Relaxed structures: ZnTiO3

In ZnTiO3, one Zn atom in 8 was replaced by Si or As. All runs used one cell of 40 atoms, in which the atoms and the lattice relaxed.

Si substituting for Zn in ZnTiO3 (R-3), 1 in 8, spin-polarized, relaxed in PBEsol (VASP):
{"group": "R3", "cell": {"a": 10.093, "c": 13.718}, "sites": [["O", "9b", 0.0078, 0.35, 0.744], ["O", "9b", 0.0096, 0.8227, 0.081], ["O", "9b", 0.0127, 0.8655, 0.7586], ["O", "9b", 0.0159, 0.6788, 0.5904], ["O", "9b", 0.0194, 0.1783, 0.5882], ["O", "9b", 0.1571, 0.0069, 0.9154], ["O", "9b", 0.1614, 0.0129, 0.2519], ["O", "9b", 0.1754, 0.1566, 0.4116], ["Si", "3a", 0, 0, 0.8498], ["Ti", "3a", 0, 0, 0.3507], ["Ti", "3a", 0, 0, 0.6441], ["Ti", "9b", 0.0026, 0.5007, 0.6465], ["Ti", "9b", 0.1658, 0.8311, 0.6866], ["Zn", "3a", 0, 0, 0.1382], ["Zn", "9b", 0.0009, 0.5, 0.8597], ["Zn", "9b", 0.0026, 0.5024, 0.1385]]}

Si substituting for Zn in ZnTiO3 (R-3), 1 in 8, spin-polarized, relaxed in SOGGA (VASP):
{"group": "R3", "cell": {"a": 10.077, "c": 13.682}, "sites": [["O", "9b", 0.0073, 0.3501, 0.7447], ["O", "9b", 0.0096, 0.8228, 0.0811], ["O", "9b", 0.0134, 0.8659, 0.7584], ["O", "9b", 0.0157, 0.6786, 0.5903], ["O", "9b", 0.0198, 0.1784, 0.5884], ["O", "9b", 0.1573, 0.0074, 0.9153], ["O", "9b", 0.1611, 0.0127, 0.252], ["O", "9b", 0.1755, 0.1565, 0.4118], ["Si", "3a", 0, 0, 0.8491], ["Ti", "3a", 0, 0, 0.3509], ["Ti", "3a", 0, 0, 0.6441], ["Ti", "9b", 0.0026, 0.5003, 0.6465], ["Ti", "9b", 0.1671, 0.8311, 0.686], ["Zn", "3a", 0, 0, 0.1387], ["Zn", "9b", 0.0006, 0.4997, 0.8596], ["Zn", "9b", 0.002, 0.5028, 0.1383]]}

As substituting for Zn in ZnTiO3 (R-3), 1 in 8, spin-polarized, relaxed in PBEsol (VASP):
40
Lattice="-5.1153 -2.9284 4.643 5.1015 -2.9221 4.6318 -0.0015 5.8713 4.6506" pbc="T T T"
Zn -0.002 0.005 1.951
O 0.703 1.398 3.549
O 0.856 -1.287 3.555
O -1.545 -0.065 3.556
Ti 2.551 -1.46 4.406
Ti -2.526 -1.424 4.399
Ti -0.053 2.884 4.413
Ti 0.027 -0.012 4.906
O -3.275 -2.846 5.744
O 4.128 -1.377 5.723
O 1.545 3.055 5.722
O 1.817 -2.833 5.794
O -0.984 -1.356 5.753
O -3.404 -0.149 5.783
O 1.695 -0.145 5.763
O -0.676 1.549 5.758
O -0.88 4.258 5.755
Zn -0.031 -2.912 6.595
Zn -2.465 1.426 6.572
Zn 2.476 1.493 6.591
Zn -2.584 -1.486 7.361
Zn 2.527 -1.462 7.357
Zn -0.026 2.986 7.378
O -4.153 1.38 8.134
O 0.922 -4.11 8.199
O -1.563 -3.009 8.203
O 0.683 -1.501 8.202
O -1.737 0.169 8.166
O 3.374 0.156 8.229
O 0.945 1.4 8.183
O 3.105 2.834 8.192
O -1.887 2.883 8.182
Ti -0.046 0.039 8.929
Ti 0.031 -2.959 9.535
Ti -2.583 1.505 9.556
Ti 2.544 1.535 9.567
O -0.884 1.351 10.329
O -0.705 -1.332 10.473
O 1.481 0.064 10.462
As 0.063 -0.121 11.822

As substituting for Zn in ZnTiO3 (R-3), 1 in 8, spin-polarized, relaxed in SOGGA (VASP):
40
Lattice="-5.1048 -2.9227 4.628 5.0939 -2.9171 4.6196 -0.0006 5.8619 4.6378" pbc="T T T"
Zn -0.001 0.004 1.949
O 0.854 -1.284 3.544
O -1.54 -0.065 3.544
O 0.702 1.396 3.538
Ti 2.547 -1.458 4.395
Ti -2.519 -1.423 4.385
Ti -0.052 2.883 4.398
Ti 0.027 -0.011 4.892
O -3.266 -2.841 5.728
O -0.983 -1.353 5.739
O 4.12 -1.375 5.71
O 1.694 -0.144 5.748
O -0.675 1.548 5.742
O 1.541 3.05 5.71
O -0.876 4.252 5.737
O 1.813 -2.826 5.779
O -3.396 -0.149 5.767
Zn -0.031 -2.905 6.579
Zn -2.463 1.427 6.556
Zn 2.475 1.489 6.575
Zn -2.576 -1.482 7.335
Zn 2.527 -1.46 7.333
Zn -0.022 2.981 7.351
O -1.732 0.17 8.144
O -4.139 1.378 8.11
O 0.923 -4.105 8.173
O -1.555 -3.002 8.178
O 0.686 -1.5 8.177
O 3.37 0.158 8.202
O 0.947 1.399 8.159
O 3.102 2.831 8.163
O -1.881 2.877 8.156
Ti -0.042 0.038 8.904
Ti 0.033 -2.952 9.509
Ti -2.576 1.501 9.529
Ti 2.541 1.535 9.539
O -0.878 1.345 10.305
O -0.7 -1.328 10.443
O 1.48 0.067 10.432
As 0.062 -0.111 11.789
